Relaxed structures: K2Sr8Si3S5

In K2Sr8Si3S5, every K atom was replaced by Rb or Cs. Each began in the structure of K2Sr8Si3S5, and the atoms and the lattice relaxed within its symmetry.

K2Sr8Si3S5 (Fmm2), unstable to distortion according to a learned potential, relaxed in PBE (Quantum ESPRESSO):
{"group": "Fmm2", "cell": {"a": 12.182, "b": 16.123, "c": 11.154}, "sites": [["K", "8d", 0.2221, 0, 0.7617], ["S", "4a", 0, 0, 0.6068], ["S", "8c", 0, 0.2477, 0.5222], ["S", "8d", 0.1535, 0, 0.0251], ["Si", "4a", 0, 0, 0.4001], ["Si", "8b", 0.25, 0.25, 0.252], ["Sr", "8c", 0, 0.1099, 0.1604], ["Sr", "8c", 0, 0.1785, 0.7862], ["Sr", "16e", 0.1856, 0.1408, 0.4945]]}

Rb2Sr8Si3S5 (Fmm2), unstable to distortion according to a learned potential, relaxed in PBE (Quantum ESPRESSO):
{"group": "Fmm2", "cell": {"a": 12.178, "b": 16.372, "c": 11.556}, "sites": [["Rb", "8d", 0.2074, 0, 0.7651], ["S", "4a", 0, 0, 0.5821], ["S", "8c", 0, 0.2483, 0.5278], ["S", "8d", 0.158, 0, 0.0324], ["Si", "4a", 0, 0, 0.3859], ["Si", "8b", 0.25, 0.25, 0.2576], ["Sr", "8c", 0, 0.1065, 0.1522], ["Sr", "8c", 0, 0.1957, 0.7895], ["Sr", "16e", 0.1829, 0.1401, 0.4957]]}

Cs2Sr8Si3S5 (Fmm2), unstable to distortion according to a learned potential, relaxed in PBE (Quantum ESPRESSO):
{"group": "Fmm2", "cell": {"a": 12.124, "b": 16.531, "c": 11.996}, "sites": [["Cs", "8d", 0.1877, 0, 0.7678], ["S", "4a", 0, 0, 0.557], ["S", "8c", 0, 0.2478, 0.5322], ["S", "8d", 0.1623, 0, 0.0399], ["Si", "4a", 0, 0, 0.3704], ["Si", "8b", 0.25, 0.25, 0.2647], ["Sr", "8c", 0, 0.1051, 0.1464], ["Sr", "8c", 0, 0.2092, 0.7952], ["Sr", "16e", 0.1808, 0.1387, 0.4951]]}
